Relaxed structures: Cd2TeS

In Cd2TeS, every Cd atom was replaced by Mg, Zn, Hg or Pb. Each began in the structure of Cd2TeS, and the atoms and the lattice relaxed within its symmetry.

Mg2TeS (P-4m2), relaxed in PBE (VASP):
{"group": "P-4m2", "cell": {"a": 4.323, "c": 6.047}, "sites": [["Mg", "2g", 0, 0.5, 0.2858], ["S", "1d", 0, 0, 0.5], ["Te", "1b", 0.5, 0.5, 0]]}

Zn2TeS (P-4m2), relaxed in PBE (VASP):
{"group": "P-4m2", "cell": {"a": 4.122, "c": 5.797}, "sites": [["S", "1d", 0, 0, 0.5], ["Te", "1b", 0.5, 0.5, 0], ["Zn", "2g", 0, 0.5, 0.2805]]}

Pb2TeS (P-4m2), unstable to distortion according to a learned potential, relaxed in PBE (VASP):
{"group": "P-4m2", "cell": {"a": 4.946, "c": 6.917}, "sites": [["Pb", "2g", 0, 0.5, 0.2858], ["S", "1d", 0, 0, 0.5], ["Te", "1b", 0.5, 0.5, 0]]}

Hg2TeS (P-4m2), held on the lattice of Cd2TeS, relaxed in PBE (VASP):
{"group": "P-4m2", "cell": {"a": 4.444, "c": 6.257}, "sites": [["Hg", "2g", 0, 0.5, 0.2769], ["S", "1d", 0, 0, 0.5], ["Te", "1b", 0.5, 0.5, 0]]}

Hg2TeS (P-4m2), held on the lattice of Cd2TeS, relaxed in r2SCAN (VASP):
{"group": "P-4m2", "cell": {"a": 4.412, "c": 6.18}, "sites": [["Hg", "2g", 0, 0.5, 0.2774], ["S", "1d", 0, 0, 0.5], ["Te", "1b", 0.5, 0.5, 0]]}
